Relaxed structures: YSc2N3

Films of YSc2N3 with (10-10) faces were cut to different thicknesses. Each has the bulk's composition, and bare surfaces. Indices refer to the conventional cell of the ordered crystal (P-3m1). On the cubic axes of the simpler crystal in which Sc and Y aren't told apart, (10-10) is of the type {211}. The in-plane lattice was held at the bulk's, and all atoms relaxed.

The (10-10) surface of YSc2N3 (P-3m1), 5.7 Å film, relaxed in PBE (VASP):
12
Lattice="3.2902 0 0 0 8.053 0 0 0 17.749" pbc="T T F"
N 0 1.335 6.782
Sc 0 5.186 6.849
Y 1.645 0.119 7.355
N 1.645 4.183 7.474
Sc 0 2.642 8.284
N 0 6.552 8.375
N 1.645 1.501 9.374
Sc 1.645 5.411 9.465
N 0 3.87 10.275
Y 0 7.935 10.394
Sc 1.645 2.867 10.9
N 1.645 6.718 10.967

The (10-10) surface of YSc2N3 (P-3m1), 8.5 Å film, relaxed in PBE (VASP):
18
Lattice="3.2902 0 0 0 8.053 0 0 0 20.5984" pbc="T T F"
N 0 1.409 6.784
Sc 0 5.149 6.856
Y 1.645 0.143 7.292
N 1.645 4.18 7.532
N 0 6.562 8.333
Sc 0 2.635 8.355
N 1.645 1.418 9.355
Sc 1.645 5.32 9.448
Y 0 0 10.299
N 0 4.027 10.299
Sc 1.645 2.733 11.15
N 1.645 6.635 11.243
Sc 0 5.418 12.244
N 0 1.491 12.265
N 1.645 3.873 13.066
Y 1.645 7.91 13.306
Sc 0 2.904 13.742
N 0 6.644 13.815

The (10-10) surface of YSc2N3 (P-3m1), 11.4 Å film, relaxed in PBE (VASP):
24
Lattice="3.2902 0 0 0 8.053 0 0 0 23.4478" pbc="T T F"
N 0 1.431 6.788
Sc 0 5.136 6.855
Y 1.645 0.161 7.272
N 1.645 4.182 7.549
N 0 6.557 8.316
Sc 0 2.635 8.378
N 1.645 1.439 9.347
Sc 1.645 5.313 9.45
Y 0 8.048 10.257
N 0 4.048 10.355
Sc 1.645 2.734 11.221
N 1.645 6.637 11.244
N 0 1.416 12.204
Sc 0 5.319 12.227
N 1.645 4.005 13.093
Y 1.645 0.005 13.191
Sc 0 2.74 13.998
N 0 6.614 14.101
N 1.645 1.496 15.132
Sc 1.645 5.418 15.07
N 0 3.871 15.899
Y 0 7.892 16.176
Sc 1.645 2.917 16.593
N 1.645 6.622 16.66
